Computed properties of AgInSnO4 (Pmc21)

AgInSnO4 was derived from CuInSnO4 (Pmc21; itself made from Cd2SnO4 by substitution) by replacing Cu by Ag.

How was it computed?
Our DFT code relaxed the cell in r2SCAN, with our DFT code's soft PAW datasets, plane waves to 500 eV, Gaussian smearing of 0.1 eV. A copy was also relaxed with PBE (our DFT code) and the machine-learned potential SevenNet-l3i5.

Computing times, on virtual CPUs of a shared Intel Xeon (Granite Rapids) server
Method | k-points | One run
r2SCAN (our DFT code) | 9×6×3 | 3.7 min on 1 CPU
r2SCAN (VASP) | 9×6×3 | not given
PBE (our DFT code) | 9×6×3 | 2.9 min on 1 CPU
r2SCAN (our DFT code, second run) | 9×6×3 | 74 s on 1 CPU
SevenNet-l3i5 | n/a | 1 s on 1 CPU
One run is the wall time to compute the 14-atom cell from scratch, at fixed geometry with those k-points, plus any analysis of its bands, orbitals and charges, which differs between methods.

A machine-learned potential finds that this structure, once disturbed, distorts and gains at least 11 meV per atom. The density of states is a broadened average over interpolated bands, and can be 20% or more from the value at the Fermi level itself.

What does the calculation predict?
Property | r2SCAN | PBE | SevenNet-l3i5
Band gap (eV) | 0.43 | 0.00 | n/a
Formation energy (eV/atom) | −1.434 | −1.199 | −1.228
Volume per atom (Å³) | 13.17 | 13.76 | 13.82
Density of states within 0.4 eV of E_F (states/eV per atom) | n/a | 0.05 | n/a

In r2SCAN the gap is indirect; the valence edge is mainly Ag d and O p.

What is known of its stability?
At 0 K, SevenNet-l3i5 finds it unstable, with imaginary vibration at the zone centre (down to 52i cm⁻¹).

Where are the atoms?
data_AgInSnO4
_symmetry_space_group_name_H-M 'Pmc21'
_symmetry_Int_Tables_number 26
_cell_length_a 3.215
_cell_length_b 5.755
_cell_length_c 9.964
_cell_angle_alpha 90
_cell_angle_beta 90
_cell_angle_gamma 90
loop_
_atom_site_label
_atom_site_fract_x
_atom_site_fract_y
_atom_site_fract_z
O1 0 0.0807 0.3197
O2 0 0.463 0.1344
O3 0.5 0.0705 0.5806
O4 0.5 0.4229 0.4056
Ag1 0.5 0.2174 0.8546
In1 0.5 0.252 0.2031
Sn1 0 0.7351 0.002